Tetragonal VZrCN from first principles

VZrCN was derived from CrTiCN (P4/mmm; itself made from TiN by substitution) by replacing Ti by Zr, then replacing Cr by V.

The DFT code relaxed the cell in PBEsol, with the DFT code's soft PAW datasets, plane waves to 420 eV, Gaussian smearing of 0.1 eV. A copy was also relaxed with the machine-learned potential PET-OMat-S.

Computing times, on virtual CPUs of a shared Intel Xeon (Granite Rapids) server
Method | k-points | One run
PBEsol | 12×12×8 | 14 s on 1 CPU
HSE06 | 7×7×5 | 2.1 min on 1 CPU
PET-OMat-S | n/a | under 1 s on 1 CPU
One run is the wall time to compute the 4-atom cell from scratch, at fixed geometry with those k-points, plus any analysis of its bands, orbitals and charges, which differs between methods.

A machine-learned potential finds that this structure, once disturbed, distorts and gains at least 8 meV per atom. The density of states is a broadened average over interpolated bands, and can be 20% or more from the value at the Fermi level itself. The properties listed below are for a state without spin. A further run found that under PBEsol a magnetic state lies lower, so the missing moment comes from the set-up and isn't that functional's prediction. The formation energy's elemental references include diamond-cubic C. The Fermi velocity is from interpolated bands, which at times puts it 10 to 20% too low.

{"space_group": "P4/mmm (No. 123)", "abc_angstrom": [3.077, 3.077, 4.445], "angles": [90, 90, 90], "sites": [["C", "1b", 0, 0, 0.5], ["N", "1c", 0.5, 0.5, 0], ["Zr", "1a", 0, 0, 0], ["V", "1d", 0.5, 0.5, 0.5]]}

Property | PBEsol | PET-OMat-S
Formation energy (eV/atom) | −1.034 | −0.983
Volume per atom (Å³) | 10.53 | 10.89
Bulk modulus (GPa) | 276 | 247
Density of states at E_F (states/eV per atom) | 0.59 | n/a
Shear modulus (GPa) | 179 | 154
Debye temperature from elasticity (K) | 782 | 731
Highest phonon at Γ (cm⁻¹) | 672 | 636
Mean Fermi velocity (10⁵ m/s) | 4.3 | n/a

It has no band gap in PBEsol, and the states at the Fermi level are mainly V d.

At 0 K, PBEsol finds no imaginary vibration at the zone centre, though PET-OMat-S finds it unstable, with imaginary vibration in a supercell of 32 atoms (down to 137i cm⁻¹).